Relaxed structures: Ca2Pd3Sb

Films of Ca2Pd3Sb with (10-10) faces were cut to different thicknesses. Each has the bulk's composition, and bare surfaces. Indices refer to the conventional cell of the ordered crystal (P63/mmc). The in-plane lattice was held at the bulk's, and all atoms relaxed.

The (10-10) surface of Ca2Pd3Sb (P63/mmc), 4.8 Å film, relaxed in r2SCAN:
12
Lattice="5.6391 0 0 0 8.7489 0 0 0 16.3169" pbc="T T F"
Pd 2.82 2.187 6.359
Ca 0 0.359 6.486
Ca 0 4.015 6.486
Pd 1.32 6.562 7.675
Pd 4.32 6.562 7.675
Sb 2.82 0 8.158
Sb 2.82 4.374 8.158
Pd 1.32 2.187 8.642
Pd 4.32 2.187 8.642
Ca 0 4.734 9.831
Ca 0 8.39 9.831
Pd 2.82 6.562 9.958

The (10-10) surface of Ca2Pd3Sb (P63/mmc), 4.8 Å film, relaxed in PBEsol:
12
Lattice="5.5953 0 0 0 8.6503 0 0 0 16.3169" pbc="T T F"
Pd 2.798 2.163 6.375
Ca 0 0.364 6.494
Ca 0 3.961 6.494
Pd 1.308 6.488 7.668
Pd 4.287 6.488 7.668
Sb 2.798 0 8.158
Sb 2.798 4.325 8.158
Pd 1.308 2.163 8.649
Pd 4.287 2.163 8.649
Ca 0 4.689 9.822
Ca 0 8.287 9.822
Pd 2.798 6.488 9.941

The (10-10) surface of Ca2Pd3Sb (P63/mmc), 9.7 Å film, relaxed in r2SCAN:
24
Lattice="5.6391 0 0 0 8.7489 0 0 0 21.161" pbc="T T F"
Ca 0 0.356 6.475
Pd 2.82 2.187 6.46
Ca 0 4.018 6.475
Pd 1.344 6.562 7.577
Pd 4.295 6.562 7.577
Sb 2.82 0.011 7.941
Sb 2.82 4.364 7.941
Pd 1.357 2.187 8.886
Pd 4.282 2.187 8.886
Ca 0 4.928 9.814
Ca 0 8.195 9.814
Pd 2.82 6.562 9.939
Pd 0 2.187 11.222
Ca 2.82 0.554 11.347
Ca 2.82 3.821 11.347
Pd 1.463 6.562 12.275
Pd 4.176 6.562 12.275
Sb 0 4.385 13.22
Sb 0 8.738 13.22
Pd 1.476 2.187 13.584
Pd 4.163 2.187 13.584
Ca 2.82 4.73 14.686
Pd 0 6.562 14.701
Ca 2.82 8.393 14.686

The (10-10) surface of Ca2Pd3Sb (P63/mmc), 9.7 Å film, relaxed in PBEsol:
24
Lattice="5.5953 0 0 0 8.6503 0 0 0 21.161" pbc="T T F"
Ca 0 0.366 6.513
Pd 2.798 2.163 6.487
Ca 0 3.959 6.513
Pd 1.331 6.488 7.59
Pd 4.265 6.488 7.59
Sb 2.798 0.006 7.98
Sb 2.798 4.319 7.98
Pd 1.347 2.163 8.896
Pd 4.249 2.163 8.896
Ca 0 4.876 9.82
Ca 0 8.1 9.82
Pd 2.798 6.488 9.941
Pd 0 2.163 11.22
Ca 2.798 0.55 11.342
Ca 2.798 3.775 11.342
Pd 1.451 6.488 12.265
Pd 4.144 6.488 12.265
Sb 0 4.331 13.181
Sb 0 8.644 13.181
Pd 1.467 2.163 13.571
Pd 4.128 2.163 13.571
Ca 2.798 4.691 14.649
Ca 2.798 8.284 14.649
Pd 0 6.488 14.674

The (10-10) surface of Ca2Pd3Sb (P63/mmc), 14.5 Å film, relaxed in r2SCAN:
36
Lattice="5.6391 0 0 0 8.7489 0 0 0 26.0052" pbc="T T F"
Ca 0 0.358 6.438
Ca 0 4.016 6.438
Pd 2.82 2.187 6.456
Pd 1.347 6.562 7.522
Pd 4.293 6.562 7.522
Sb 2.82 0.013 7.918
Sb 2.82 4.362 7.918
Pd 1.361 2.187 8.91
Pd 4.278 2.187 8.91
Ca 0 4.926 9.761
Ca 0 8.198 9.761
Pd 2.82 6.562 9.885
Pd 0 2.187 11.286
Ca 2.82 0.548 11.355
Ca 2.82 3.826 11.355
Pd 1.451 6.562 12.219
Pd 4.188 6.562 12.219
Sb 0 0 13.003
Sb 0 4.374 13.003
Pd 1.451 2.187 13.787
Pd 4.188 2.187 13.787
Ca 2.82 4.923 14.651
Pd 0 6.562 14.719
Ca 2.82 8.201 14.651
Pd 2.82 2.187 16.12
Ca 0 0.551 16.244
Ca 0 3.823 16.244
Pd 1.361 6.562 17.095
Pd 4.278 6.562 17.095
Sb 2.82 4.387 18.087
Sb 2.82 8.736 18.087
Pd 1.347 2.187 18.483
Pd 4.293 2.187 18.483
Pd 2.82 6.562 19.549
Ca 0 4.733 19.567
Ca 0 8.391 19.567

The (10-10) surface of Ca2Pd3Sb (P63/mmc), 14.5 Å film, relaxed in PBEsol:
36
Lattice="5.5953 0 0 0 8.6503 0 0 0 26.0052" pbc="T T F"
Ca 0 0.371 6.498
Pd 2.798 2.163 6.502
Ca 0 3.954 6.498
Pd 1.333 6.488 7.553
Pd 4.262 6.488 7.553
Sb 2.798 0.009 7.977
Sb 2.798 4.316 7.977
Pd 1.351 2.163 8.939
Pd 4.245 2.163 8.939
Ca 0 4.874 9.787
Ca 0 8.101 9.787
Pd 2.798 6.488 9.903
Pd 0 2.163 11.297
Ca 2.798 0.547 11.367
Ca 2.798 3.778 11.367
Pd 1.441 6.488 12.226
Pd 4.154 6.488 12.226
Sb 0 0 13.003
Sb 0 4.325 13.003
Pd 1.441 2.163 13.779
Pd 4.154 2.163 13.779
Ca 2.798 4.872 14.638
Ca 2.798 8.103 14.638
Pd 0 6.488 14.708
Pd 2.798 2.163 16.102
Ca 0 0.549 16.218
Ca 0 3.776 16.218
Pd 1.351 6.488 17.067
Pd 4.245 6.488 17.067
Sb 2.798 4.334 18.028
Sb 2.798 8.641 18.028
Pd 1.333 2.163 18.452
Pd 4.262 2.163 18.452
Ca 0 4.696 19.508
Pd 2.798 6.488 19.503
Ca 0 8.279 19.508
